Relaxed structures: MgY2

In MgY2, one Y atom in 16 (next to 4 Mg and 8 Y) was replaced by Sc or La. All runs used one cell of 24 atoms, in which the atoms and the lattice relaxed.

Sc substituting for Y (next to 4 Mg and 8 Y) in MgY2 (R32), 1 in 16, relaxed in PBEsol (VASP):
24
Lattice="0.0031 -6.8011 -5.5701 -5.8883 3.4032 -5.5701 5.8834 3.3968 -5.5689" pbc="T T T"
Y -2.917 -1.681 -13.904
Mg -0.029 0.01 -13.887
Y -1.91 -3.371 -11.145
Y -4.909 -1.721 -11.134
Y 0.93 -1.731 -11.134
Sc -1.975 0.02 -11.14
Y 3.891 0.044 -11.135
Y 1 1.691 -11.145
Y -1.985 3.324 -11.132
Y -2.953 -5.079 -8.355
Mg -2.939 -1.669 -8.392
Y -0.031 -0.014 -8.375
Mg -2.926 1.684 -8.366
Mg 0.012 3.394 -8.367
Mg -0.001 -3.416 -8.342
Mg 2.948 -1.727 -8.343
Mg 2.924 1.685 -8.339
Y 1.058 -1.722 -5.577
Y 0.958 1.736 -5.569
Y -4.931 1.753 -5.574
Y 3.965 3.399 -5.595
Y -1.985 -0.037 -5.544
Y -0.006 -3.387 -2.785
Mg 0.02 0.008 -2.8

La substituting for Y (next to 4 Mg and 8 Y) in MgY2 (R32), 1 in 16, relaxed in PBEsol (VASP):
24
Lattice="-0.0222 -6.8224 -5.5877 -5.9195 3.392 -5.5877 5.9723 3.4481 -5.6093" pbc="T T T"
Mg 0.048 0.023 -13.994
Y 4.026 -3.393 -11.155
Y -4.965 -1.775 -11.168
Y 0.997 -1.757 -11.205
La -2.009 0.085 -11.186
Y 1.079 1.714 -11.205
Y -1.96 3.374 -11.186
Y 1.016 5.165 -11.175
Y 2.951 -5.093 -8.378
Mg 0.003 -3.399 -8.377
Mg -2.984 -1.728 -8.379
Mg 2.971 -1.638 -8.446
Y 0.017 0.023 -8.406
Mg 2.99 1.74 -8.389
Mg 0.024 3.423 -8.408
Mg -2.985 1.733 -8.339
Y -2.002 -3.387 -5.609
Y 1.038 -1.705 -5.599
Y -1.993 -0.058 -5.63
Y 0.997 1.739 -5.599
Y -1.895 3.383 -5.58
Y -0.019 -3.397 -2.794
Mg -0.001 0.013 -2.808
Y -2.95 1.679 -2.794
